Relaxed structures: SrZn2GeSi

One point defect at a time was put into SrZn2GeSi: Si vacancy; Ge-on-Si antisite; Sr vacancy. The perfect cell has 25 atoms. Its lattice was held, and the atoms relaxed.

A neutral Si vacancy in SrZn2GeSi (I4mm), 25-atom cell, relaxed in r2SCAN:
{"group": "I4", "cell": {"a": 9.758, "c": 10.293}, "sites": [["Ge", "2a", 0, 0, 0.997], ["Ge", "8c", 0.1013, 0.301, 0.4809], ["Si", "8c", 0.1103, 0.3036, 0.7214], ["Sr", "2a", 0, 0, 0.6018], ["Sr", "8c", 0.1001, 0.2992, 0.1003], ["Zn", "4b", 0, 0.5, 0.3464], ["Zn", "8c", 0.0933, 0.8134, 0.3478], ["Zn", "8c", 0.0949, 0.808, 0.8476]]}

A neutral Si vacancy in SrZn2GeSi (I4mm), 25-atom cell, relaxed in PBEsol:
{"group": "I4", "cell": {"a": 9.676, "c": 10.214}, "sites": [["Ge", "2a", 0, 0, 0.007], ["Ge", "8c", 0.102, 0.3001, 0.48], ["Si", "8c", 0.1109, 0.3029, 0.7225], ["Sr", "2a", 0, 0, 0.6017], ["Sr", "8c", 0.1011, 0.3025, 0.1], ["Zn", "4b", 0, 0.5, 0.3465], ["Zn", "8c", 0.0912, 0.8169, 0.3432], ["Zn", "8c", 0.0934, 0.8093, 0.8498]]}

A neutral Ge-on-Si antisite in SrZn2GeSi (I4mm), 25-atom cell, relaxed in r2SCAN:
{"group": "I4", "cell": {"a": 9.758, "c": 10.293}, "sites": [["Ge", "2a", 0, 0, 0.2244], ["Ge", "2a", 0, 0, 0.9799], ["Ge", "8c", 0.1001, 0.3005, 0.4838], ["Si", "8c", 0.0987, 0.3, 0.7216], ["Sr", "2a", 0, 0, 0.5979], ["Sr", "8c", 0.0995, 0.2993, 0.0999], ["Zn", "4b", 0, 0.5, 0.3475], ["Zn", "8c", 0.1005, 0.8001, 0.8466], ["Zn", "8c", 0.1023, 0.7953, 0.3504]]}

A neutral Ge-on-Si antisite in SrZn2GeSi (I4mm), 25-atom cell, relaxed in PBEsol:
{"group": "I4", "cell": {"a": 9.676, "c": 10.214}, "sites": [["Ge", "2a", 0, 0, 0.2246], ["Ge", "2a", 0, 0, 0.9796], ["Ge", "8c", 0.1001, 0.3005, 0.4836], ["Si", "8c", 0.0987, 0.3, 0.7218], ["Sr", "2a", 0, 0, 0.5983], ["Sr", "8c", 0.0997, 0.2995, 0.1], ["Zn", "4b", 0, 0.5, 0.3475], ["Zn", "8c", 0.1006, 0.8, 0.8466], ["Zn", "8c", 0.1022, 0.7954, 0.3503]]}

A neutral Sr vacancy in SrZn2GeSi (I4mm), 25-atom cell, relaxed in r2SCAN:
{"group": "I4", "cell": {"a": 9.758, "c": 10.293}, "sites": [["Ge", "2a", 0, 0, 0.3855], ["Ge", "8c", 0.1025, 0.2989, 0.8846], ["Si", "2a", 0, 0, 0.6203], ["Si", "8c", 0.1023, 0.2996, 0.1212], ["Sr", "8c", 0.1015, 0.3011, 0.4995], ["Zn", "4b", 0, 0.5, 0.2485], ["Zn", "8c", 0.0957, 0.8049, 0.2429], ["Zn", "8c", 0.0958, 0.8042, 0.7528]]}

A neutral Sr vacancy in SrZn2GeSi (I4mm), 25-atom cell, relaxed in PBEsol:
{"group": "I4", "cell": {"a": 9.676, "c": 10.214}, "sites": [["Ge", "2a", 0, 0, 0.3851], ["Ge", "8c", 0.1026, 0.2986, 0.8843], ["Si", "2a", 0, 0, 0.6206], ["Si", "8c", 0.1024, 0.2996, 0.1216], ["Sr", "8c", 0.1011, 0.3009, 0.4998], ["Zn", "4b", 0, 0.5, 0.2486], ["Zn", "8c", 0.096, 0.804, 0.2435], ["Zn", "8c", 0.0961, 0.8034, 0.7519]]}
